Relaxed structures: MnNiTi2O6

In MnNiTi2O6, every Ni atom was replaced by Cr, Co or Pd. Each began in the structure of MnNiTi2O6, and the atoms and the lattice relaxed within its symmetry.

MnCrTi2O6 (R3), spin-polarized, not the ground state, unstable to distortion according to a learned potential, relaxed in PBEsol (VASP):
{"group": "R3", "cell": {"a": 5.044, "c": 13.72}, "sites": [["Cr", "3a", 0, 0, 0.654], ["Mn", "3a", 0, 0, 0.3544], ["O", "9b", 0.006, 0.3188, 0.2467], ["O", "9b", 0.0215, 0.7115, 0.7493], ["Ti", "3a", 0, 0, 0.149], ["Ti", "3a", 0, 0, 0.8539]]}

MnCoTi2O6 (R3), spin-polarized, not the ground state, relaxed in PBEsol (VASP):
{"group": "R3", "cell": {"a": 5.022, "c": 13.827}, "sites": [["Co", "3a", 0, 0, 0.6504], ["Mn", "3a", 0, 0, 0.3508], ["O", "9b", 0.0118, 0.6964, 0.7526], ["O", "9b", 0.0333, 0.3536, 0.9136], ["Ti", "3a", 0, 0, 0.1464], ["Ti", "3a", 0, 0, 0.8532]]}
